Relaxed structures: SnSiO4

In SnSiO4, one O atom in 16 (3-fold site) was replaced by S or Br. All runs used one cell of 24 atoms, in which the atoms and the lattice relaxed.

SnSiO4 (Cmmm), relaxed in B3LYP:
{"group": "Cmmm", "cell": {"a": 6.281, "b": 6.467, "c": 2.96}, "sites": [["O", "4g", 0.2193, 0.5, 0], ["O", "4j", 0, 0.177, 0.5], ["Si", "2a", 0, 0, 0], ["Sn", "2c", 0, 0.5, 0.5]]}

S substituting for O (3-fold site) in SnSiO4 (Cmmm), 1 in 16, relaxed in r2SCAN:
24
Lattice="-4.2519 0 -4.3871 4.6759 0 -4.808 0.212 -6.3225 -4.5976" pbc="T T T"
O 1.193 -4.736 -9.883
Si 0.235 -3.486 -8.943
O 3.978 -4.235 -8.597
O -0.486 -2.091 -8.386
O -0.464 -4.908 -8.239
O 1.609 -3.201 -7.922
S 1.095 -0.002 -7.807
O -2.855 -3.125 -7.711
Sn 2.717 -4.749 -7.157
Sn -1.747 -1.577 -6.947
Sn 2.483 -1.684 -6.783
Sn -1.981 -4.642 -6.573
O 3.536 -3.246 -6.039
O 3.466 -0.002 -5.952
O 1.217 -4.912 -5.784
O -0.928 -3.08 -5.828
O -0.929 -0.002 -5.847
O -3.247 -1.413 -5.574
O 0.981 -1.59 -5.286
Si 0.178 -0.002 -4.52
Si 0.023 -2.839 -4.345
O -0.676 -1.417 -3.641
O 1.588 -0.002 -3.497
Si 0.411 -0.002 -0.738

S substituting for O (3-fold site) in SnSiO4 (Cmmm), 1 in 16, relaxed in PBEsol:
24
Lattice="-4.267 0 -4.3983 4.6766 0 -4.8048 0.2048 -6.3232 -4.6015" pbc="T T T"
O 1.171 -4.745 -9.892
Si 0.228 -3.478 -8.959
O 3.991 -4.263 -8.603
O -0.481 -2.064 -8.399
O -0.48 -4.905 -8.247
O 1.61 -3.202 -7.939
S 1.044 -0.002 -7.792
O -2.862 -3.125 -7.735
Sn 2.71 -4.747 -7.156
Sn -1.762 -1.579 -6.952
Sn 2.479 -1.674 -6.802
Sn -1.993 -4.653 -6.598
O 3.535 -3.238 -6.042
O 3.462 -0.002 -5.949
O 1.206 -4.894 -5.77
O -0.937 -3.089 -5.839
O -0.96 -0.002 -5.843
O -3.265 -1.433 -5.566
O 0.966 -1.582 -5.29
Si 0.173 -0.002 -4.526
Si 0.023 -2.849 -4.357
O -0.685 -1.421 -3.646
O 1.582 -0.002 -3.488
Si 0.413 -0.002 -0.732

S substituting for O (3-fold site) in SnSiO4 (Cmmm), 1 in 16, relaxed in HSE06:
24
Lattice="-4.2481 0 -4.3777 4.6775 0 -4.8033 0.2147 -6.3027 -4.5905" pbc="T T T"
O 1.196 -4.721 -9.871
Si 0.239 -3.478 -8.928
O 3.988 -4.219 -8.572
O -0.475 -2.087 -8.36
O -0.457 -4.897 -8.228
O 1.617 -3.192 -7.911
S 1.105 -0.002 -7.795
O -2.846 -3.114 -7.698
Sn 2.721 -4.734 -7.148
Sn -1.742 -1.572 -6.935
Sn 2.481 -1.679 -6.775
Sn -1.982 -4.626 -6.562
O 3.529 -3.231 -6.027
O 3.469 -0.002 -5.952
O 1.224 -4.898 -5.778
O -0.934 -3.075 -5.814
O -0.921 -0.002 -5.847
O -3.239 -1.408 -5.565
O 0.981 -1.585 -5.28
Si 0.181 -0.002 -4.514
Si 0.025 -2.828 -4.337
O -0.672 -1.409 -3.637
O 1.59 -0.002 -3.492
Si 0.411 -0.002 -0.744

Br substituting for O (3-fold site) in SnSiO4 (Cmmm), 1 in 16, relaxed in r2SCAN:
24
Lattice="-4.586 0.0199 -4.4857 4.6952 -0.2615 -4.5962 0.2371 -6.4413 -4.6989" pbc="T T T"
O 1.223 -5.306 -10.147
O -1.135 -3.813 -10.102
Si 0.489 -3.99 -9.362
Si 4.415 -6.041 -9.147
O -0.432 -5.261 -8.467
O -1.134 -1.074 -8.482
O 3.87 -4.743 -8.289
O 1.358 -3.605 -7.999
O -3.026 -3.187 -7.917
Sn -1.948 -4.703 -7.11
Sn 2.271 -4.953 -6.843
Sn -2.27 -1.637 -6.777
O -0.874 -6.022 -6.067
Sn 3.193 -1.883 -6.104
O -1.128 -3.151 -5.993
O -1.299 -0.148 -5.802
O -3.883 -2.234 -5.572
O 0.841 -4.545 -5.315
O 0.936 -1.639 -5.328
Si 0.139 -3.038 -4.617
Si 0.042 -0.285 -4.544
O -0.678 -1.735 -3.735
Br -3.242 -0.33 -3.477
O 1.198 -0.147 -3.063

Br substituting for O (3-fold site) in SnSiO4 (Cmmm), 1 in 16, relaxed in PBEsol:
24
Lattice="-4.5847 0.0242 -4.4785 4.7019 -0.2625 -4.5968 0.2443 -6.4598 -4.6928" pbc="T T T"
O 1.238 -5.322 -10.139
O -1.137 -3.813 -10.074
Si 0.505 -3.994 -9.348
Si 4.43 -6.06 -9.14
O -0.408 -5.267 -8.455
O -1.124 -1.077 -8.474
O 3.884 -4.749 -8.281
O 1.388 -3.594 -7.983
O -3.028 -3.186 -7.911
Sn -1.949 -4.717 -7.11
Sn 2.279 -4.973 -6.835
Sn -2.265 -1.641 -6.762
O -0.862 -6.046 -6.072
Sn 3.178 -1.888 -6.099
O -1.119 -3.163 -5.987
O -1.288 -0.138 -5.803
O -3.883 -2.23 -5.554
O 0.846 -4.565 -5.302
O 0.942 -1.645 -5.337
Si 0.133 -3.05 -4.61
Si 0.054 -0.282 -4.543
O -0.682 -1.733 -3.734
Br -3.227 -0.342 -3.492
O 1.197 -0.154 -3.062

Br substituting for O (3-fold site) in SnSiO4 (Cmmm), 1 in 16, relaxed in HSE06:
24
Lattice="-4.5757 0.014 -4.4852 4.6867 -0.265 -4.5982 0.2364 -6.4285 -4.7068" pbc="T T T"
O 1.216 -5.31 -10.157
O -1.126 -3.817 -10.126
Si 0.484 -4 -9.374
Si 4.415 -6.025 -9.155
O -0.442 -5.26 -8.479
O -1.126 -1.072 -8.482
O 3.866 -4.731 -8.301
O 1.347 -3.618 -8.01
O -3.012 -3.192 -7.916
Sn -1.942 -4.7 -7.112
Sn 2.266 -4.945 -6.855
Sn -2.266 -1.64 -6.782
O -0.867 -6.002 -6.07
Sn 3.205 -1.879 -6.098
O -1.128 -3.149 -6.001
O -1.308 -0.157 -5.803
O -3.873 -2.237 -5.574
O 0.847 -4.535 -5.318
O 0.936 -1.639 -5.324
Si 0.138 -3.034 -4.62
Si 0.036 -0.292 -4.548
O -0.674 -1.734 -3.735
Br -3.237 -0.33 -3.464
O 1.197 -0.147 -3.058
